Crystal record: Ge2P2Te5 (P-3m1)

Ge2P2Te5 was modelled from Ge2As2Te5 (P-3m1) by replacing As by P.

Structure relaxed by r2SCAN+rVV10 in our DFT code. Also run on that structure: the hybrid HSE06 (VASP) and MGGAC (VASP). Relaxed separately: rVV10 (our DFT code).

Computing times, on virtual CPUs of a shared AMD EPYC server
Method | k-points | One run
r2SCAN+rVV10 (our DFT code) | 7×7×2 | 34 s on 1 CPU
r2SCAN+rVV10 (VASP) | 7×7×2 | not given
rVV10 (our DFT code) | 7×7×2 | 24 s on 1 CPU
r2SCAN (GPAW) | 7×7×2 | not given
MGGAC (VASP) | 7×7×2 | not given
HISS (our DFT code) | 4×4×1 | 58 s on 1 CPU
HSE06 (VASP) | 4×4×1 | not given
One run is the wall time to compute the 9-atom cell from scratch, at fixed geometry with those k-points, plus any analysis of its bands, orbitals and charges, which differs between methods.

Spin-orbit coupling is left out of the properties listed below, though the crystal holds Te. The formation energy's elemental references include orthorhombic P. MGGAC is a meta-GGA whose exchange comes from a model hole and depends on the kinetic energy density alone.

Band gap (eV): r2SCAN+rVV10 gives 0.21, HSE06 gives 0.40, rVV10 gives 0.20, MGGAC gives 0.12
Formation energy (eV/atom): r2SCAN+rVV10 gives 0.104, rVV10 gives 0.070
Volume per atom (Å³): r2SCAN+rVV10 gives 26.17, rVV10 gives 27.66
Bulk modulus (GPa): rVV10 gives 41
Shear modulus (GPa): rVV10 gives 27
Highest TO phonon at Γ (cm⁻¹): r2SCAN+rVV10 gives 272, rVV10 gives 243

At 0 K, r2SCAN+rVV10 finds it unstable, with imaginary vibration at the zone centre (down to 114i cm⁻¹). In r2SCAN+rVV10 it is unstable against its elements.

{"space_group": "P-3m1 (No. 164)", "abc_angstrom": [4.035, 4.035, 16.704], "angles": [90, 90, 120], "sites": [["Ge", "2d", 0.3333, 0.6667, 0.1078], ["P", "2c", 0, 0, 0.3173], ["Te", "1a", 0, 0, 0], ["Te", "2d", 0.3333, 0.6667, 0.4041], ["Te", "2d", 0.6667, 0.3333, 0.2119]]}

Ge has 6 Te at 2.91 to 2.94 Å.